TaMoO4 (P21/c)

TaMoO4 was modelled from TaIrO4 (P21/c; itself made from IrO2 by substitution) by replacing Ir by Mo.

How was it computed?
PBE: plane-wave DFT (VASP), gave the structure
MACE-MPA-0: machine-learned potential, relaxed for itself

Computing times, on virtual CPUs of a shared server
Method | k-points | One run
PBE (VASP) | 7×7×7 | 3.5 min on 6 CPUs
MACE-MPA-0 | n/a | under 1 s on 1 CPU
One run is the wall time to compute the 12-atom cell from scratch, at fixed geometry with those k-points, plus any analysis of its bands, orbitals and charges, which differs between methods.

A machine-learned potential finds that this structure, once disturbed, distorts and gains at least 18 meV per atom. PBE often misses the gap of magnetic compounds like this one. The spins were started parallel, and another order may lie lower.

Where are the atoms?
data_TaMoO4
_symmetry_space_group_name_H-M 'P21/c'
_symmetry_Int_Tables_number 14
_cell_length_a 5.114
_cell_length_b 5.074
_cell_length_c 5.079
_cell_angle_alpha 90
_cell_angle_beta 91.93
_cell_angle_gamma 90
loop_
_atom_site_label
_atom_site_fract_x
_atom_site_fract_y
_atom_site_fract_z
O1 0.1496 0.3422 0.166
O2 0.332 0.8438 0.1452
Ta1 0 0 0
Mo1 0.5 0 0.5

Ta has 6 O at 1.99 to 2.07 Å; Mo has 6 O at 2.09 to 2.16 Å.

What does the calculation predict?
Method | Formation energy (eV/atom) | Spin moment per atom (μB) | Volume per atom (Å³) | Bulk modulus (GPa)
PBE | −2.104 | 0.49 | 10.98 | n/a
MACE-MPA-0 | n/a | n/a | 11.40 | 227

It has no band gap in PBE.

What is known of its stability?
At 0 K, MACE-MPA-0 finds it unstable, with imaginary vibration at the zone centre (down to 54i cm⁻¹).